Relaxed structures: CrNi3S4

In CrNi3S4, one S atom in 16 was replaced by P or Cl. All runs used one cell of 32 atoms, in which the atoms and the lattice relaxed.

CrNi3S4 (P-43m), spin-polarized, relaxed in PBEsol:
{"group": "P-43m", "cell": {"a": 5.124}, "sites": [["Cr", "1b", 0.5, 0.5, 0.5], ["Ni", "3c", 0, 0.5, 0.5], ["S", "4e", 0.2586, 0.2586, 0.7414]]}

P substituting for S in CrNi3S4 (P-43m), 1 in 16, spin-polarized, relaxed in PBEsol:
{"group": "R3m", "cell": {"a": 14.196, "c": 9.192}, "sites": [["Cr", "3a", 0, 0, 0.5055], ["Cr", "9b", 0.1689, 0.3378, 0.8277], ["Ni", "9b", 0.0854, 0.1707, 0.6666], ["Ni", "9b", 0.1712, 0.0856, 0.341], ["Ni", "18c", 0.0059, 0.2539, 0.0038], ["P", "3a", 0, 0, 0.2676], ["S", "9b", 0.0863, 0.1727, 0.9049], ["S", "9b", 0.1632, 0.0816, 0.5806], ["S", "9b", 0.1699, 0.3397, 0.5943], ["S", "18c", 0.0855, 0.4181, 0.9098]]}

P substituting for S in CrNi3S4 (P-43m), 1 in 16, spin-polarized, relaxed in r2SCAN (doubtful):
{"group": "R3m", "cell": {"a": 14.572, "c": 9.04}, "sites": [["Cr", "3a", 0, 0, 0.5054], ["Cr", "9b", 0.1678, 0.3356, 0.8309], ["Ni", "9b", 0.0847, 0.1695, 0.6662], ["Ni", "9b", 0.1676, 0.0838, 0.3352], ["Ni", "18c", 0.0018, 0.2514, 0.0011], ["P", "3a", 0, 0, 0.265], ["S", "9b", 0.0873, 0.1747, 0.9101], ["S", "9b", 0.1599, 0.08, 0.5808], ["S", "9b", 0.1681, 0.3361, 0.5928], ["S", "18c", 0.0869, 0.4151, 0.9125]]}

Cl substituting for S in CrNi3S4 (P-43m), 1 in 16, spin-polarized, relaxed in PBEsol:
{"group": "R3m", "cell": {"a": 14.448, "c": 8.957}, "sites": [["Cl", "3a", 0, 0, 0.2435], ["Cr", "3a", 0, 0, 0.4886], ["Cr", "9b", 0.0041, 0.5021, 0.5001], ["Ni", "9b", 0.0787, 0.1575, 0.6751], ["Ni", "9b", 0.1749, 0.0874, 0.3391], ["Ni", "18c", 0.085, 0.4152, 0.6649], ["S", "9b", 0.0079, 0.504, 0.2614], ["S", "9b", 0.0849, 0.1697, 0.9201], ["S", "9b", 0.1606, 0.0803, 0.5758], ["S", "18c", 0.085, 0.4116, 0.9106]]}

Cl substituting for S in CrNi3S4 (P-43m), 1 in 16, spin-polarized, relaxed in r2SCAN (doubtful):
{"group": "R3m", "cell": {"a": 14.676, "c": 8.994}, "sites": [["Cl", "3a", 0, 0, 0.244], ["Cr", "3a", 0, 0, 0.4943], ["Cr", "9b", 0.0019, 0.501, 0.4992], ["Ni", "9b", 0.0821, 0.1643, 0.6661], ["Ni", "9b", 0.175, 0.0875, 0.3417], ["Ni", "18c", 0.0848, 0.4174, 0.6669], ["S", "9b", 0.0011, 0.5005, 0.2601], ["S", "9b", 0.086, 0.1719, 0.913], ["S", "9b", 0.1606, 0.0803, 0.5799], ["S", "18c", 0.0861, 0.4114, 0.9134]]}
